Computed properties of WVS2Se2 (P3m1)

WVS2Se2 was built from WMoS2Se2 (P3m1; itself made from MoS2 by substitution) by replacing Mo by V.

Method
Structure relaxed by PBE+D3(BJ) in our DFT code. Also run on that structure: LDA (GPAW).

Computing times, on virtual CPUs of a shared Intel Xeon (Granite Rapids) server
Method | k-points | One run
PBE+D3(BJ) (our DFT code) | 13×13×3 | 3.6 min on 1 CPU
LDA (GPAW) | 13×13×3 | not given
HSE06 (our DFT code) | 7×7×2 | 5.1 min on 2 CPUs
One run is the wall time to compute the 6-atom cell from scratch, at fixed geometry with those k-points, plus any analysis of its bands, orbitals and charges, which differs between methods.

The density of states is a broadened average over interpolated bands, and can be 20% or more from the value at the Fermi level itself. The formation energy's elemental references include the S8 molecule. Bulk WVS2Se2 was computed with parallel spins. At its relaxed geometry under PBE+D3(BJ), the lower of two antiparallel starts ends within 15 meV per magnetic atom, so the true order is left open.

Properties
Method | Formation energy (eV/atom) | Spin moment per atom (μB) | Volume per atom (Å³) | Density of states at E_F (states/eV per atom)
PBE+D3(BJ) | −0.802 | 0.13 | 18.24 | 0.24
LDA | n/a | 0.00 | n/a | 0.65

It has no band gap in PBE+D3(BJ), and the states at the Fermi level are mainly V d.

Structure
{"space_group": "P3m1 (No. 156)", "abc_angstrom": [3.214, 3.214, 12.239], "angles": [90, 90, 120], "sites": [["S", "1b", 0.3333, 0.6667, 0.6128], ["S", "1a", 0, 0, 0.3787], ["Se", "1b", 0.3333, 0.6667, 0.879], ["Se", "1a", 0, 0, 0.128], ["V", "1b", 0.3333, 0.6667, 0.2633], ["W", "1a", 0, 0, 0.7383]]}